Relaxed structures: SrHfO3

In SrHfO3, one Hf atom in 8 was replaced by Mg, Ca or Mn. All runs used one cell of 40 atoms, in which the atoms and the lattice relaxed.

Mg substituting for Hf in SrHfO3 (Pnma), 1 in 8, spin-polarized, relaxed in r2SCAN:
{"group": "P-1", "cell": {"a": 8.154, "b": 8.165, "c": 9.958, "alpha": 114.07, "beta": 113.74, "gamma": 90.08}, "sites": [["Hf", "1c", 0, 0.5, 0], ["Hf", "1d", 0.5, 0, 0], ["Hf", "1e", 0.5, 0.5, 0], ["Hf", "2i", 0.2497, 0.7509, 0.5015], ["Hf", "2i", 0.2572, 0.2545, 0.5076], ["Mg", "1a", 0, 0, 0], ["O", "2i", 0.0175, 0.3008, 0.5304], ["O", "2i", 0.0465, 0.2704, 0.0344], ["O", "2i", 0.0994, 0.1024, 0.2523], ["O", "2i", 0.1501, 0.668, 0.2514], ["O", "2i", 0.2307, 0.5113, 0.9603], ["O", "2i", 0.2327, 0.0196, 0.538], ["O", "2i", 0.2669, 0.9928, 0.0332], ["O", "2i", 0.2673, 0.4834, 0.4648], ["O", "2i", 0.3458, 0.8332, 0.751], ["O", "2i", 0.4267, 0.4049, 0.7521], ["O", "2i", 0.4519, 0.2305, 0.9606], ["O", "2i", 0.4831, 0.1956, 0.4623], ["Sr", "2i", 0.0998, 0.6434, 0.7546], ["Sr", "2i", 0.1119, 0.1344, 0.7569], ["Sr", "2i", 0.376, 0.3501, 0.2444], ["Sr", "2i", 0.3793, 0.8671, 0.2442]]}

Mg substituting for Hf in SrHfO3 (Pnma), 1 in 8, spin-polarized, relaxed in PBEsol:
{"group": "P-1", "cell": {"a": 8.13, "b": 8.132, "c": 9.922, "alpha": 113.98, "beta": 113.86, "gamma": 90.31}, "sites": [["Hf", "1c", 0, 0.5, 0], ["Hf", "1d", 0.5, 0, 0], ["Hf", "1e", 0.5, 0.5, 0], ["Hf", "2i", 0.249, 0.7501, 0.5006], ["Hf", "2i", 0.2553, 0.2533, 0.5063], ["Mg", "1a", 0, 0, 0], ["O", "2i", 0.0199, 0.3056, 0.5367], ["O", "2i", 0.0475, 0.2707, 0.0357], ["O", "2i", 0.0954, 0.1024, 0.2539], ["O", "2i", 0.1524, 0.6707, 0.2508], ["O", "2i", 0.2291, 0.5098, 0.9571], ["O", "2i", 0.2321, 0.02, 0.5402], ["O", "2i", 0.2676, 0.4823, 0.4628], ["O", "2i", 0.2679, 0.9907, 0.0333], ["O", "2i", 0.3461, 0.8297, 0.7501], ["O", "2i", 0.4312, 0.4059, 0.7526], ["O", "2i", 0.4502, 0.2293, 0.9583], ["O", "2i", 0.4827, 0.1937, 0.4618], ["Sr", "2i", 0.0991, 0.6464, 0.7555], ["Sr", "2i", 0.1102, 0.1356, 0.7565], ["Sr", "2i", 0.3764, 0.3471, 0.245], ["Sr", "2i", 0.3825, 0.867, 0.2447]]}

Mg substituting for Hf in SrHfO3 (Pnma), 1 in 8, spin-polarized, relaxed in r2SCAN+rVV10:
{"group": "P-1", "cell": {"a": 8.132, "b": 8.144, "c": 9.926, "alpha": 114.07, "beta": 113.76, "gamma": 90.03}, "sites": [["Hf", "1c", 0, 0.5, 0], ["Hf", "1d", 0.5, 0, 0], ["Hf", "1e", 0.5, 0.5, 0], ["Hf", "2i", 0.2496, 0.751, 0.5015], ["Hf", "2i", 0.2573, 0.2545, 0.5076], ["Mg", "1a", 0, 0, 0], ["O", "2i", 0.0179, 0.3015, 0.531], ["O", "2i", 0.0467, 0.2703, 0.0349], ["O", "2i", 0.0994, 0.1017, 0.2519], ["O", "2i", 0.1507, 0.6684, 0.2513], ["O", "2i", 0.2302, 0.5104, 0.9591], ["O", "2i", 0.2326, 0.0198, 0.5384], ["O", "2i", 0.2668, 0.9937, 0.0337], ["O", "2i", 0.2677, 0.4833, 0.4646], ["O", "2i", 0.3451, 0.8327, 0.7511], ["O", "2i", 0.4279, 0.4054, 0.7521], ["O", "2i", 0.4518, 0.2302, 0.9599], ["O", "2i", 0.4831, 0.1948, 0.4619], ["Sr", "2i", 0.0996, 0.6432, 0.7543], ["Sr", "2i", 0.1118, 0.1342, 0.7571], ["Sr", "2i", 0.3764, 0.3505, 0.2448], ["Sr", "2i", 0.3796, 0.867, 0.2442]]}

Mg substituting for Hf in SrHfO3 (Pnma), 1 in 8, spin-polarized, relaxed in HSE06:
{"group": "P-1", "cell": {"a": 8.124, "b": 8.202, "c": 9.965, "alpha": 114.21, "beta": 113.27, "gamma": 90.39}, "sites": [["Hf", "1c", 0, 0.5, 0], ["Hf", "1d", 0.5, 0, 0], ["Hf", "1e", 0.5, 0.5, 0], ["Hf", "2i", 0.253, 0.7531, 0.5058], ["Hf", "2i", 0.2653, 0.261, 0.5168], ["Mg", "1a", 0, 0, 0], ["O", "2i", 0.018, 0.2904, 0.5266], ["O", "2i", 0.0421, 0.2692, 0.0312], ["O", "2i", 0.0977, 0.0997, 0.253], ["O", "2i", 0.1535, 0.6665, 0.2546], ["O", "2i", 0.2294, 0.5058, 0.9546], ["O", "2i", 0.2451, 0.0233, 0.5438], ["O", "2i", 0.2607, 0.4822, 0.4639], ["O", "2i", 0.2683, 0.9947, 0.0399], ["O", "2i", 0.3413, 0.8303, 0.7525], ["O", "2i", 0.4333, 0.4077, 0.7538], ["O", "2i", 0.4516, 0.2303, 0.9586], ["O", "2i", 0.4742, 0.1958, 0.4496], ["Sr", "2i", 0.099, 0.6393, 0.757], ["Sr", "2i", 0.1146, 0.1428, 0.7589], ["Sr", "2i", 0.3669, 0.3451, 0.2378], ["Sr", "2i", 0.3781, 0.8638, 0.2386]]}

Ca substituting for Hf in SrHfO3 (Pnma), 1 in 8, spin-polarized, relaxed in r2SCAN:
{"group": "P-1", "cell": {"a": 8.222, "b": 8.222, "c": 10.04, "alpha": 113.69, "beta": 113.95, "gamma": 90.43}, "sites": [["Ca", "1a", 0, 0, 0], ["Hf", "1c", 0, 0.5, 0], ["Hf", "1d", 0.5, 0, 0], ["Hf", "1e", 0.5, 0.5, 0], ["Hf", "2i", 0.2488, 0.7511, 0.4997], ["Hf", "2i", 0.2536, 0.2531, 0.5051], ["O", "2i", 0.0144, 0.7127, 0.9502], ["O", "2i", 0.0212, 0.242, 0.5427], ["O", "2i", 0.1058, 0.0803, 0.2674], ["O", "2i", 0.165, 0.6608, 0.2512], ["O", "2i", 0.2019, 0.4837, 0.4659], ["O", "2i", 0.2346, 0.4452, 0.968], ["O", "2i", 0.2882, 0.0662, 0.0496], ["O", "2i", 0.3032, 0.0222, 0.5443], ["O", "2i", 0.3245, 0.8527, 0.7491], ["O", "2i", 0.4021, 0.4217, 0.7532], ["O", "2i", 0.4788, 0.7664, 0.0346], ["O", "2i", 0.4855, 0.2667, 0.4678], ["Sr", "2i", 0.1352, 0.6068, 0.7471], ["Sr", "2i", 0.1415, 0.1164, 0.7531], ["Sr", "2i", 0.3538, 0.389, 0.2511], ["Sr", "2i", 0.3588, 0.8973, 0.2463]]}

Ca substituting for Hf in SrHfO3 (Pnma), 1 in 8, spin-polarized, relaxed in PBEsol:
{"group": "P-1", "cell": {"a": 8.187, "b": 8.188, "c": 9.99, "alpha": 113.72, "beta": 113.91, "gamma": 90.59}, "sites": [["Ca", "1a", 0, 0, 0], ["Hf", "1c", 0, 0.5, 0], ["Hf", "1d", 0.5, 0, 0], ["Hf", "1e", 0.5, 0.5, 0], ["Hf", "2i", 0.2494, 0.7516, 0.5004], ["Hf", "2i", 0.253, 0.2519, 0.5041], ["O", "2i", 0.0149, 0.7126, 0.9491], ["O", "2i", 0.0221, 0.2422, 0.5446], ["O", "2i", 0.1045, 0.0763, 0.2669], ["O", "2i", 0.168, 0.6609, 0.2515], ["O", "2i", 0.2005, 0.4826, 0.464], ["O", "2i", 0.2335, 0.4434, 0.9659], ["O", "2i", 0.2895, 0.0681, 0.0526], ["O", "2i", 0.3058, 0.0237, 0.5481], ["O", "2i", 0.3211, 0.8511, 0.7495], ["O", "2i", 0.4031, 0.4248, 0.7531], ["O", "2i", 0.4796, 0.7676, 0.0371], ["O", "2i", 0.4841, 0.2658, 0.465], ["Sr", "2i", 0.1355, 0.6044, 0.747], ["Sr", "2i", 0.1434, 0.1156, 0.7529], ["Sr", "2i", 0.3518, 0.3899, 0.2512], ["Sr", "2i", 0.3576, 0.8985, 0.2459]]}

Ca substituting for Hf in SrHfO3 (Pnma), 1 in 8, spin-polarized, relaxed in r2SCAN+rVV10:
{"group": "P-1", "cell": {"a": 8.196, "b": 8.198, "c": 10.006, "alpha": 114.0, "beta": 113.68, "gamma": 90.38}, "sites": [["Ca", "1a", 0, 0, 0], ["Hf", "1c", 0, 0.5, 0], ["Hf", "1d", 0.5, 0, 0], ["Hf", "1e", 0.5, 0.5, 0], ["Hf", "2i", 0.249, 0.7513, 0.5005], ["Hf", "2i", 0.2534, 0.2537, 0.5053], ["O", "2i", 0.0223, 0.3035, 0.5443], ["O", "2i", 0.0666, 0.2879, 0.0495], ["O", "2i", 0.0798, 0.105, 0.2669], ["O", "2i", 0.1477, 0.6757, 0.251], ["O", "2i", 0.2333, 0.5212, 0.9648], ["O", "2i", 0.2421, 0.0216, 0.5432], ["O", "2i", 0.2666, 0.4851, 0.4671], ["O", "2i", 0.2874, 0.9863, 0.0507], ["O", "2i", 0.3385, 0.8344, 0.749], ["O", "2i", 0.4223, 0.4028, 0.7531], ["O", "2i", 0.4448, 0.2342, 0.9673], ["O", "2i", 0.4834, 0.2012, 0.465], ["Sr", "2i", 0.1024, 0.641, 0.7535], ["Sr", "2i", 0.1164, 0.1418, 0.7533], ["Sr", "2i", 0.3891, 0.3538, 0.2512], ["Sr", "2i", 0.393, 0.8645, 0.2528]]}

Ca substituting for Hf in SrHfO3 (Pnma), 1 in 8, spin-polarized, relaxed in HSE06:
{"group": "P-1", "cell": {"a": 8.254, "b": 8.26, "c": 9.973, "alpha": 113.06, "beta": 114.12, "gamma": 90.48}, "sites": [["Ca", "1a", 0, 0, 0], ["Hf", "1c", 0, 0.5, 0], ["Hf", "1d", 0.5, 0, 0], ["Hf", "1e", 0.5, 0.5, 0], ["Hf", "2i", 0.2435, 0.7428, 0.4926], ["Hf", "2i", 0.2599, 0.2671, 0.512], ["O", "2i", 0.0037, 0.7095, 0.9413], ["O", "2i", 0.028, 0.2619, 0.5517], ["O", "2i", 0.1128, 0.0631, 0.2772], ["O", "2i", 0.1703, 0.6634, 0.249], ["O", "2i", 0.2024, 0.4771, 0.4535], ["O", "2i", 0.2335, 0.4463, 0.9625], ["O", "2i", 0.2792, 0.0163, 0.5218], ["O", "2i", 0.2869, 0.0588, 0.0482], ["O", "2i", 0.3222, 0.8585, 0.7434], ["O", "2i", 0.4095, 0.4191, 0.7528], ["O", "2i", 0.4801, 0.7632, 0.0314], ["O", "2i", 0.485, 0.2596, 0.4649], ["Sr", "2i", 0.1398, 0.6123, 0.7572], ["Sr", "2i", 0.1465, 0.1246, 0.7563], ["Sr", "2i", 0.3455, 0.3773, 0.2376], ["Sr", "2i", 0.3624, 0.8963, 0.2434]]}

Mn substituting for Hf in SrHfO3 (Pnma), 1 in 8, spin-polarized, relaxed in r2SCAN:
{"group": "P-1", "cell": {"a": 8.107, "b": 8.114, "c": 9.927, "alpha": 65.93, "beta": 65.91, "gamma": 89.98}, "sites": [["Hf", "1c", 0, 0.5, 0], ["Hf", "1d", 0.5, 0, 0], ["Hf", "1e", 0.5, 0.5, 0], ["Hf", "2i", 0.2505, 0.7494, 0.5008], ["Hf", "2i", 0.2517, 0.2477, 0.4978], ["Mn", "1a", 0, 0, 0], ["O", "2i", 0.0043, 0.2293, 0.0213], ["O", "2i", 0.014, 0.3054, 0.4729], ["O", "2i", 0.097, 0.1413, 0.7639], ["O", "2i", 0.1676, 0.603, 0.7513], ["O", "2i", 0.1918, 0.9799, 0.5373], ["O", "2i", 0.2286, 0.4958, 0.0418], ["O", "2i", 0.2513, 0.9962, 0.9768], ["O", "2i", 0.3023, 0.5105, 0.4751], ["O", "2i", 0.3436, 0.9047, 0.2494], ["O", "2i", 0.4043, 0.3288, 0.2512], ["O", "2i", 0.481, 0.1937, 0.5376], ["O", "2i", 0.4985, 0.7305, 0.0401], ["Sr", "2i", 0.1293, 0.6417, 0.2453], ["Sr", "2i", 0.1316, 0.1308, 0.241], ["Sr", "2i", 0.3518, 0.8721, 0.7568], ["Sr", "2i", 0.3589, 0.353, 0.7531]]}

Mn substituting for Hf in SrHfO3 (Pnma), 1 in 8, spin-polarized, relaxed in PBEsol:
{"group": "P-1", "cell": {"a": 8.07, "b": 8.081, "c": 9.878, "alpha": 114.03, "beta": 114.06, "gamma": 90.11}, "sites": [["Hf", "1c", 0, 0.5, 0], ["Hf", "1d", 0.5, 0, 0], ["Hf", "1e", 0.5, 0.5, 0], ["Hf", "2i", 0.2483, 0.7489, 0.4989], ["Hf", "2i", 0.2508, 0.2474, 0.5023], ["Mn", "1a", 0, 0, 0], ["O", "2i", 0.02, 0.8088, 0.5406], ["O", "2i", 0.0288, 0.7714, 0.0226], ["O", "2i", 0.0766, 0.602, 0.2487], ["O", "2i", 0.1403, 0.1428, 0.2359], ["O", "2i", 0.2221, 0.5113, 0.527], ["O", "2i", 0.2272, 0.0056, 0.9752], ["O", "2i", 0.2707, 0.9782, 0.4597], ["O", "2i", 0.2722, 0.5029, 0.0453], ["O", "2i", 0.3437, 0.3243, 0.7489], ["O", "2i", 0.4101, 0.9056, 0.7503], ["O", "2i", 0.4566, 0.7289, 0.957], ["O", "2i", 0.4854, 0.6915, 0.4703], ["Sr", "2i", 0.1063, 0.1287, 0.757], ["Sr", "2i", 0.1103, 0.6497, 0.7531], ["Sr", "2i", 0.3737, 0.867, 0.2407], ["Sr", "2i", 0.3769, 0.3566, 0.2455]]}

Mn substituting for Hf in SrHfO3 (Pnma), 1 in 8, spin-polarized, relaxed in r2SCAN+rVV10:
{"group": "P-1", "cell": {"a": 8.083, "b": 8.09, "c": 9.894, "alpha": 114.04, "beta": 114.07, "gamma": 90.01}, "sites": [["Hf", "1c", 0, 0.5, 0], ["Hf", "1d", 0.5, 0, 0], ["Hf", "1e", 0.5, 0.5, 0], ["Hf", "2i", 0.2505, 0.7494, 0.4991], ["Hf", "2i", 0.2515, 0.2476, 0.502], ["Mn", "1a", 0, 0, 0], ["O", "2i", 0.0045, 0.2293, 0.9788], ["O", "2i", 0.0142, 0.3068, 0.5278], ["O", "2i", 0.0969, 0.1413, 0.2363], ["O", "2i", 0.1685, 0.6028, 0.2487], ["O", "2i", 0.1904, 0.9798, 0.4625], ["O", "2i", 0.2282, 0.4956, 0.9573], ["O", "2i", 0.2512, 0.996, 0.0232], ["O", "2i", 0.3035, 0.5109, 0.5256], ["O", "2i", 0.3435, 0.9054, 0.7505], ["O", "2i", 0.4048, 0.3279, 0.7489], ["O", "2i", 0.4809, 0.1927, 0.4624], ["O", "2i", 0.4982, 0.73, 0.9589], ["Sr", "2i", 0.1295, 0.6419, 0.7547], ["Sr", "2i", 0.1321, 0.1314, 0.759], ["Sr", "2i", 0.3519, 0.8718, 0.2431], ["Sr", "2i", 0.3591, 0.3531, 0.2468]]}

Mn substituting for Hf in SrHfO3 (Pnma), 1 in 8, spin-polarized, relaxed in HSE06:
{"group": "P-1", "cell": {"a": 8.104, "b": 8.111, "c": 9.923, "alpha": 114.05, "beta": 114.04, "gamma": 90.09}, "sites": [["Hf", "1c", 0, 0.5, 0], ["Hf", "1d", 0.5, 0, 0], ["Hf", "1e", 0.5, 0.5, 0], ["Hf", "2i", 0.2486, 0.7492, 0.4992], ["Hf", "2i", 0.2505, 0.2476, 0.5023], ["Mn", "1a", 0, 0, 0], ["O", "2i", 0.0192, 0.8068, 0.5387], ["O", "2i", 0.027, 0.7716, 0.0219], ["O", "2i", 0.0804, 0.6025, 0.2486], ["O", "2i", 0.1389, 0.1419, 0.2352], ["O", "2i", 0.2226, 0.5105, 0.525], ["O", "2i", 0.2273, 0.0047, 0.9763], ["O", "2i", 0.2699, 0.9793, 0.4614], ["O", "2i", 0.2704, 0.503, 0.0421], ["O", "2i", 0.3446, 0.3277, 0.7488], ["O", "2i", 0.4083, 0.9044, 0.7506], ["O", "2i", 0.4599, 0.7304, 0.9597], ["O", "2i", 0.4868, 0.6946, 0.4727], ["Sr", "2i", 0.1077, 0.128, 0.7569], ["Sr", "2i", 0.1113, 0.6482, 0.7532], ["Sr", "2i", 0.3723, 0.8691, 0.2407], ["Sr", "2i", 0.3747, 0.3579, 0.2452]]}
